Relaxed structures: Hf4NbMoC6

In Hf4NbMoC6, every Mo atom was replaced by V or Ta. Each began in the structure of Hf4NbMoC6, and the atoms and the lattice relaxed within its symmetry.

Hf4NbMoC6 (C2/m), relaxed in SOGGA11 (VASP):
{"group": "C2/m", "cell": {"a": 16.838, "b": 3.238, "c": 5.614, "beta": 109.44}, "sites": [["C", "4i", 0.0785, 0.5, 0.9136], ["C", "4i", 0.079, 0, 0.4122], ["C", "4i", 0.2498, 0, 0.2496], ["Hf", "4i", 0.1641, 0, 0.8313], ["Hf", "4i", 0.1642, 0.5, 0.3304], ["Mo", "2a", 0, 0, 0], ["Nb", "2d", 0, 0.5, 0.5]]}

Hf4NbMoC6 (C2/m), relaxed in r2SCAN+rVV10+SOC (our DFT code):
{"group": "C2/m", "cell": {"a": 16.719, "b": 3.213, "c": 5.571, "beta": 109.42}, "sites": [["C", "4i", 0.0794, 0.5, 0.9147], ["C", "4i", 0.08, 0, 0.413], ["C", "4i", 0.2498, 0, 0.2495], ["Hf", "4i", 0.1644, 0, 0.8314], ["Hf", "4i", 0.1645, 0.5, 0.3307], ["Mo", "2a", 0, 0, 0], ["Nb", "2d", 0, 0.5, 0.5]]}

Hf4NbVC6 (C2/m), relaxed in PBEsol (our DFT code):
{"group": "C2/m", "cell": {"a": 16.545, "b": 3.187, "c": 5.516, "beta": 109.44}, "sites": [["C", "4i", 0.0765, 0.5, 0.916], ["C", "4i", 0.0783, 0, 0.4057], ["C", "4i", 0.2498, 0.5, 0.7508], ["Hf", "4i", 0.1638, 0, 0.8317], ["Hf", "4i", 0.164, 0.5, 0.3297], ["Nb", "2d", 0, 0.5, 0.5], ["V", "2a", 0, 0, 0]]}

Hf4NbVC6 (C2/m), relaxed in SOGGA11 (VASP):
{"group": "C2/m", "cell": {"a": 16.771, "b": 3.234, "c": 5.597, "beta": 109.44}, "sites": [["C", "4i", 0.0774, 0.5, 0.9135], ["C", "4i", 0.0784, 0, 0.4094], ["C", "4i", 0.25, 0, 0.2493], ["Hf", "4i", 0.1638, 0.5, 0.3294], ["Hf", "4i", 0.1641, 0, 0.832], ["Nb", "2d", 0, 0.5, 0.5], ["V", "2a", 0, 0, 0]]}

Hf4NbVC6 (C2/m), relaxed in r2SCAN+rVV10+SOC (our DFT code):
{"group": "C2/m", "cell": {"a": 16.616, "b": 3.202, "c": 5.541, "beta": 109.43}, "sites": [["C", "4i", 0.077, 0.5, 0.9161], ["C", "4i", 0.0786, 0, 0.4066], ["C", "4i", 0.2498, 0.5, 0.751], ["Hf", "4i", 0.164, 0.5, 0.3297], ["Hf", "4i", 0.164, 0, 0.832], ["Nb", "2d", 0, 0.5, 0.5], ["V", "2a", 0, 0, 0]]}

Hf4NbVC6 (C2/m), relaxed in HISS (our DFT code):
{"group": "C2/m", "cell": {"a": 16.575, "b": 3.193, "c": 5.523, "beta": 109.39}, "sites": [["C", "4i", 0.0758, 0.5, 0.9157], ["C", "4i", 0.0777, 0, 0.4049], ["C", "4i", 0.2497, 0.5, 0.7512], ["Hf", "4i", 0.1638, 0.5, 0.3295], ["Hf", "4i", 0.164, 0, 0.8319], ["Nb", "2d", 0, 0.5, 0.5], ["V", "2a", 0, 0, 0]]}

Hf4NbVC6 (C2/m), relaxed in HSE06 (our DFT code):
{"group": "C2/m", "cell": {"a": 16.616, "b": 3.201, "c": 5.54, "beta": 109.42}, "sites": [["C", "4i", 0.0759, 0.5, 0.9157], ["C", "4i", 0.0778, 0, 0.4051], ["C", "4i", 0.2497, 0.5, 0.7511], ["Hf", "4i", 0.1638, 0.5, 0.3295], ["Hf", "4i", 0.1638, 0, 0.8318], ["Nb", "2d", 0, 0.5, 0.5], ["V", "2a", 0, 0, 0]]}

Hf4TaNbC6 (C2/m), relaxed in PBEsol (our DFT code):
{"group": "C2/m", "cell": {"a": 16.727, "b": 3.214, "c": 5.569, "beta": 109.44}, "sites": [["C", "4i", 0.0796, 0.5, 0.9144], ["C", "4i", 0.08, 0, 0.4119], ["C", "4i", 0.2499, 0.5, 0.7502], ["Hf", "4i", 0.1655, 0, 0.8318], ["Hf", "4i", 0.1656, 0.5, 0.3323], ["Nb", "2d", 0, 0.5, 0.5], ["Ta", "2a", 0, 0, 0]]}

Hf4TaNbC6 (C2/m), relaxed in SOGGA11 (VASP):
{"group": "C2/m", "cell": {"a": 16.946, "b": 3.257, "c": 5.641, "beta": 109.42}, "sites": [["C", "4i", 0.0793, 0.5, 0.9137], ["C", "4i", 0.0795, 0, 0.412], ["C", "4i", 0.2499, 0.5, 0.7501], ["Hf", "4i", 0.1654, 0, 0.8316], ["Hf", "4i", 0.1655, 0.5, 0.3325], ["Nb", "2d", 0, 0.5, 0.5], ["Ta", "2a", 0, 0, 0]]}

Hf4TaNbC6 (C2/m), relaxed in r2SCAN+rVV10+SOC (our DFT code):
{"group": "C2/m", "cell": {"a": 16.795, "b": 3.228, "c": 5.591, "beta": 109.43}, "sites": [["C", "4i", 0.0797, 0.5, 0.9149], ["C", "4i", 0.0802, 0, 0.4117], ["C", "4i", 0.2498, 0.5, 0.7503], ["Hf", "4i", 0.1656, 0, 0.8319], ["Hf", "4i", 0.1657, 0.5, 0.3325], ["Nb", "2d", 0, 0.5, 0.5], ["Ta", "2a", 0, 0, 0]]}

Hf4TaNbC6 (C2/m), relaxed in HISS (our DFT code):
{"group": "C2/m", "cell": {"a": 16.781, "b": 3.222, "c": 5.58, "beta": 109.4}, "sites": [["C", "4i", 0.0791, 0.5, 0.9137], ["C", "4i", 0.0795, 0, 0.4116], ["C", "4i", 0.2499, 0.5, 0.7502], ["Hf", "4i", 0.1656, 0.5, 0.3325], ["Hf", "4i", 0.1656, 0, 0.8319], ["Nb", "2d", 0, 0.5, 0.5], ["Ta", "2a", 0, 0, 0]]}

Hf4TaNbC6 (C2/m), relaxed in HSE06 (our DFT code):
{"group": "C2/m", "cell": {"a": 16.816, "b": 3.23, "c": 5.594, "beta": 109.41}, "sites": [["C", "4i", 0.0792, 0.5, 0.9138], ["C", "4i", 0.0796, 0, 0.4117], ["C", "4i", 0.2499, 0.5, 0.7502], ["Hf", "4i", 0.1655, 0, 0.8318], ["Hf", "4i", 0.1655, 0.5, 0.3324], ["Nb", "2d", 0, 0.5, 0.5], ["Ta", "2a", 0, 0, 0]]}
